Relaxed structures: Ga5PAs4

Biaxial strain was applied to Ga5PAs4 in the (001) plane. Positive strain is tensile. The atoms and the rest of the lattice relaxed, so that the only stress is the imposed one.

Ga5PAs4 (I-4m2), relaxed in TM (VASP):
{"group": "I-4m2", "cell": {"a": 3.966, "c": 27.927}, "sites": [["As", "4f", 0, 0.5, 0.0507], ["As", "4f", 0, 0.5, 0.6519], ["Ga", "2a", 0, 0, 0], ["Ga", "4e", 0, 0, 0.2024], ["Ga", "4e", 0, 0, 0.3986], ["P", "2c", 0, 0.5, 0.25]]}

Ga5PAs4 (I-4m2), -1.6% biaxial strain in the (001) plane, relaxed in HSE06 (our DFT code):
{"group": "I-4m2", "cell": {"a": 3.923, "c": 28.576}, "sites": [["As", "4f", 0, 0.5, 0.0507], ["As", "4f", 0, 0.5, 0.652], ["Ga", "2a", 0, 0, 0], ["Ga", "4e", 0, 0, 0.2027], ["Ga", "4e", 0, 0, 0.3986], ["P", "2c", 0, 0.5, 0.25]]}

Ga5PAs4 (I-4m2), -1.6% biaxial strain in the (001) plane, relaxed in PBEsol (our DFT code):
{"group": "I-4m2", "cell": {"a": 3.911, "c": 28.409}, "sites": [["As", "4f", 0, 0.5, 0.0507], ["As", "4f", 0, 0.5, 0.6521], ["Ga", "2a", 0, 0, 0], ["Ga", "4e", 0, 0, 0.2028], ["Ga", "4e", 0, 0, 0.3985], ["P", "2c", 0, 0.5, 0.25]]}

Ga5PAs4 (I-4m2), -1.6% biaxial strain in the (001) plane, relaxed in r2SCAN (our DFT code):
{"group": "I-4m2", "cell": {"a": 3.915, "c": 28.456}, "sites": [["As", "4f", 0, 0.5, 0.0507], ["As", "4f", 0, 0.5, 0.652], ["Ga", "2a", 0, 0, 0], ["Ga", "4e", 0, 0, 0.2027], ["Ga", "4e", 0, 0, 0.3986], ["P", "2c", 0, 0.5, 0.25]]}

Ga5PAs4 (I-4m2), -0.8% biaxial strain in the (001) plane, relaxed in HSE06 (our DFT code):
{"group": "I-4m2", "cell": {"a": 3.955, "c": 28.387}, "sites": [["As", "4f", 0, 0.5, 0.0507], ["As", "4f", 0, 0.5, 0.652], ["Ga", "2a", 0, 0, 0], ["Ga", "4e", 0, 0, 0.2027], ["Ga", "4e", 0, 0, 0.3986], ["P", "2c", 0, 0.5, 0.25]]}

Ga5PAs4 (I-4m2), -0.8% biaxial strain in the (001) plane, relaxed in PBEsol (our DFT code):
{"group": "I-4m2", "cell": {"a": 3.942, "c": 28.21}, "sites": [["As", "4f", 0, 0.5, 0.0507], ["As", "4f", 0, 0.5, 0.6521], ["Ga", "2a", 0, 0, 0], ["Ga", "4e", 0, 0, 0.2028], ["Ga", "4e", 0, 0, 0.3985], ["P", "2c", 0, 0.5, 0.25]]}

Ga5PAs4 (I-4m2), -0.8% biaxial strain in the (001) plane, relaxed in r2SCAN (our DFT code):
{"group": "I-4m2", "cell": {"a": 3.947, "c": 28.266}, "sites": [["As", "4f", 0, 0.5, 0.0507], ["As", "4f", 0, 0.5, 0.652], ["Ga", "2a", 0, 0, 0], ["Ga", "4e", 0, 0, 0.2027], ["Ga", "4e", 0, 0, 0.3986], ["P", "2c", 0, 0.5, 0.25]]}

Ga5PAs4 (I-4m2), +0.8% biaxial strain in the (001) plane, relaxed in HSE06 (our DFT code):
{"group": "I-4m2", "cell": {"a": 4.019, "c": 28.005}, "sites": [["As", "4f", 0, 0.5, 0.0507], ["As", "4f", 0, 0.5, 0.6521], ["Ga", "2a", 0, 0, 0], ["Ga", "4e", 0, 0, 0.2028], ["Ga", "4e", 0, 0, 0.3986], ["P", "2c", 0, 0.5, 0.25]]}

Ga5PAs4 (I-4m2), +0.8% biaxial strain in the (001) plane, relaxed in PBEsol (our DFT code):
{"group": "I-4m2", "cell": {"a": 4.006, "c": 27.807}, "sites": [["As", "4f", 0, 0.5, 0.0508], ["As", "4f", 0, 0.5, 0.6522], ["Ga", "2a", 0, 0, 0], ["Ga", "4e", 0, 0, 0.2029], ["Ga", "4e", 0, 0, 0.3985], ["P", "2c", 0, 0.5, 0.25]]}

Ga5PAs4 (I-4m2), +0.8% biaxial strain in the (001) plane, relaxed in r2SCAN (our DFT code):
{"group": "I-4m2", "cell": {"a": 4.011, "c": 27.883}, "sites": [["As", "4f", 0, 0.5, 0.0507], ["As", "4f", 0, 0.5, 0.6521], ["Ga", "2a", 0, 0, 0], ["Ga", "4e", 0, 0, 0.2028], ["Ga", "4e", 0, 0, 0.3986], ["P", "2c", 0, 0.5, 0.25]]}

Ga5PAs4 (I-4m2), +1.6% biaxial strain in the (001) plane, relaxed in HSE06 (our DFT code):
{"group": "I-4m2", "cell": {"a": 4.05, "c": 27.812}, "sites": [["As", "4f", 0, 0.5, 0.0507], ["As", "4f", 0, 0.5, 0.6521], ["Ga", "2a", 0, 0, 0], ["Ga", "4e", 0, 0, 0.2028], ["Ga", "4e", 0, 0, 0.3985], ["P", "2c", 0, 0.5, 0.25]]}

Ga5PAs4 (I-4m2), +1.6% biaxial strain in the (001) plane, relaxed in PBEsol (our DFT code):
{"group": "I-4m2", "cell": {"a": 4.038, "c": 27.602}, "sites": [["As", "4f", 0, 0.5, 0.0508], ["As", "4f", 0, 0.5, 0.6522], ["Ga", "2a", 0, 0, 0], ["Ga", "4e", 0, 0, 0.2029], ["Ga", "4e", 0, 0, 0.3985], ["P", "2c", 0, 0.5, 0.25]]}

Ga5PAs4 (I-4m2), +1.6% biaxial strain in the (001) plane, relaxed in r2SCAN (our DFT code):
{"group": "I-4m2", "cell": {"a": 4.043, "c": 27.688}, "sites": [["As", "4f", 0, 0.5, 0.0507], ["As", "4f", 0, 0.5, 0.6521], ["Ga", "2a", 0, 0, 0], ["Ga", "4e", 0, 0, 0.2028], ["Ga", "4e", 0, 0, 0.3985], ["P", "2c", 0, 0.5, 0.25]]}

Ga5PAs4 (I-4m2), +1.6% biaxial strain in the (001) plane, other dimensions held, relaxed in HSE06 (our DFT code):
{"group": "I-4m2", "cell": {"a": 4.05, "c": 28.197}, "sites": [["As", "4f", 0, 0.5, 0.0507], ["As", "4f", 0, 0.5, 0.6521], ["Ga", "2a", 0, 0, 0], ["Ga", "4e", 0, 0, 0.2027], ["Ga", "4e", 0, 0, 0.3986], ["P", "2c", 0, 0.5, 0.25]]}

Ga5PAs4 (I-4m2), +1.6% biaxial strain in the (001) plane, other dimensions held, relaxed in PBEsol (our DFT code):
{"group": "I-4m2", "cell": {"a": 4.038, "c": 28.01}, "sites": [["As", "4f", 0, 0.5, 0.0508], ["As", "4f", 0, 0.5, 0.6522], ["Ga", "2a", 0, 0, 0], ["Ga", "4e", 0, 0, 0.2029], ["Ga", "4e", 0, 0, 0.3985], ["P", "2c", 0, 0.5, 0.25]]}

Ga5PAs4 (I-4m2), +1.6% biaxial strain in the (001) plane, other dimensions held, relaxed in r2SCAN (our DFT code):
{"group": "I-4m2", "cell": {"a": 4.043, "c": 28.076}, "sites": [["As", "4f", 0, 0.5, 0.0507], ["As", "4f", 0, 0.5, 0.6521], ["Ga", "2a", 0, 0, 0], ["Ga", "4e", 0, 0, 0.2027], ["Ga", "4e", 0, 0, 0.3986], ["P", "2c", 0, 0.5, 0.25]]}
